Relaxed structures: Sc4GeS3

The outermost plane of Sc on both faces of a (100) film of Sc4GeS3 was replaced by Y, In or Ce. The film has 24 atoms in its cell. They relaxed, at the in-plane lattice that an earlier step gave it.

A (100) film of Sc4GeS3, about 8 Å thick, relaxed in PBEsol:
24
Lattice="10.4589 0 0 0 5.227 0 0 0 18.2265" pbc="T T F"
Ge 5.229 2.613 6.279
S 2.589 0 6.431
S 7.87 0 6.431
S 0 2.613 6.378
Sc 0 0 6.596
Sc 5.229 0 6.622
Sc 2.615 2.613 6.663
Sc 7.844 2.613 6.663
Ge 0 0 9.113
Sc 2.642 0 9.113
S 5.229 0 9.113
Sc 7.817 0 9.113
Sc 0 2.613 9.113
S 2.621 2.613 9.113
Sc 5.229 2.613 9.113
S 7.837 2.613 9.113
Sc 0 0 11.631
Sc 5.229 0 11.604
Sc 2.615 2.613 11.563
Sc 7.844 2.613 11.563
S 2.589 0 11.796
S 7.87 0 11.796
S 0 2.613 11.848
Ge 5.229 2.613 11.948

A (100) film of Sc4GeS3, about 8 Å thick, relaxed in r2SCAN:
24
Lattice="10.4589 0 0 0 5.227 0 0 0 18.2265" pbc="T T F"
Ge 5.229 2.613 6.223
S 0 2.613 6.324
S 2.584 0 6.397
S 7.874 0 6.397
Sc 0 0 6.579
Sc 5.229 0 6.581
Sc 2.629 2.613 6.628
Sc 7.829 2.613 6.628
Ge 0 0 9.113
Sc 2.63 0 9.113
S 5.229 0 9.113
Sc 7.829 0 9.113
Sc 0 2.613 9.113
S 2.624 2.613 9.113
Sc 5.229 2.613 9.113
S 7.834 2.613 9.113
Sc 0 0 11.647
Sc 5.229 0 11.646
Sc 2.629 2.613 11.599
Sc 7.829 2.613 11.599
S 2.584 0 11.83
S 7.874 0 11.83
S 0 2.613 11.903
Ge 5.229 2.613 12.003

A (100) film of Sc4GeS3, about 8 Å thick, with Y for the outermost Sc, relaxed in PBEsol:
24
Lattice="10.4589 0 0 0 5.227 0 0 0 18.6713" pbc="T T F"
Ge 5.229 2.613 6.228
S 0 2.613 6.363
S 2.604 0 6.571
S 7.855 0 6.571
Y 0 0 6.665
Y 5.229 0 6.707
Y 2.593 2.613 6.754
Y 7.866 2.613 6.754
Ge 0 0 9.336
Sc 2.637 0 9.336
S 5.229 0 9.336
Sc 7.822 0 9.336
Sc 0 2.613 9.336
S 2.627 2.613 9.336
Sc 5.229 2.613 9.336
S 7.832 2.613 9.336
Y 2.593 2.613 11.918
Y 7.866 2.613 11.918
Y 0 0 12.007
Y 5.229 0 11.964
S 2.604 0 12.1
S 7.855 0 12.1
S 0 2.613 12.309
Ge 5.229 2.613 12.443

A (100) film of Sc4GeS3, about 8 Å thick, with Y for the outermost Sc, relaxed in r2SCAN:
24
Lattice="10.4589 0 0 0 5.227 0 0 0 18.6713" pbc="T T F"
Ge 5.229 2.613 6.012
S 0 2.613 6.218
Y 0 0 6.632
S 2.601 0 6.566
Y 5.229 0 6.646
S 7.858 0 6.566
Y 2.613 2.613 6.699
Y 7.846 2.613 6.699
Ge 0 0 9.336
Sc 2.623 0 9.336
S 5.229 0 9.336
Sc 7.836 0 9.336
Sc 0 2.613 9.336
S 2.634 2.613 9.336
Sc 5.229 2.613 9.336
S 7.825 2.613 9.336
Y 0 0 12.039
Y 5.229 0 12.025
Y 2.613 2.613 11.972
Y 7.846 2.613 11.972
S 2.601 0 12.106
S 7.858 0 12.106
S 0 2.613 12.453
Ge 5.229 2.613 12.66

A (100) film of Sc4GeS3, about 8 Å thick, with In for the outermost Sc, relaxed in PBEsol:
24
Lattice="10.4589 0 0 0 5.227 0 0 0 18.6713" pbc="T T F"
Ge 5.229 2.613 5.65
In 5.229 0 6.373
In 2.711 2.613 6.511
In 7.748 2.613 6.511
S 0 2.613 6.57
In 0 0 6.71
S 2.58 0 6.701
S 7.879 0 6.701
Ge 0 0 9.336
Sc 2.626 0 9.336
S 5.229 0 9.336
Sc 7.833 0 9.336
Sc 0 2.613 9.336
S 2.651 2.613 9.336
Sc 5.229 2.613 9.336
S 7.808 2.613 9.336
In 0 0 11.961
S 2.58 0 11.97
S 7.879 0 11.97
S 0 2.613 12.101
In 2.711 2.613 12.16
In 7.748 2.613 12.16
In 5.229 0 12.298
Ge 5.229 2.613 13.022

A (100) film of Sc4GeS3, about 8 Å thick, with In for the outermost Sc, relaxed in r2SCAN:
24
Lattice="10.4589 0 0 0 5.227 0 0 0 18.6713" pbc="T T F"
Ge 5.229 2.613 5.614
In 5.229 0 6.164
In 2.707 2.613 6.42
In 7.751 2.613 6.42
S 0 2.613 6.508
In 0 0 6.705
S 2.591 0 6.687
S 7.868 0 6.687
Ge 0 0 9.336
Sc 2.634 0 9.336
S 5.229 0 9.336
Sc 7.825 0 9.336
Sc 0 2.613 9.336
S 2.658 2.613 9.336
Sc 5.229 2.613 9.336
S 7.801 2.613 9.336
In 0 0 11.966
S 2.591 0 11.984
S 7.868 0 11.984
S 0 2.613 12.163
In 2.707 2.613 12.251
In 7.751 2.613 12.251
In 5.229 0 12.508
Ge 5.229 2.613 13.057

A (100) film of Sc4GeS3, about 8 Å thick, with Ce for the outermost Sc, spin-polarized, relaxed in PBEsol:
24
Lattice="10.4589 0 0 0 5.227 0 0 0 18.6713" pbc="T T F"
Ge 5.229 2.613 5.539
Ce 0 0 6.59
S 2.612 0 6.65
Ce 5.229 0 6.608
S 7.846 0 6.65
S 0 2.613 6.57
Ce 2.657 2.613 6.675
Ce 7.802 2.613 6.675
Ge 0 0 9.336
Sc 2.673 0 9.336
S 5.229 0 9.336
Sc 7.786 0 9.336
Sc 0 2.613 9.336
S 2.643 2.613 9.336
Sc 5.229 2.613 9.336
S 7.816 2.613 9.336
S 2.612 0 12.022
S 7.846 0 12.022
Ce 2.657 2.613 11.996
Ce 7.802 2.613 11.996
Ce 0 0 12.081
Ce 5.229 0 12.063
S 0 2.613 12.101
Ge 5.229 2.613 13.132
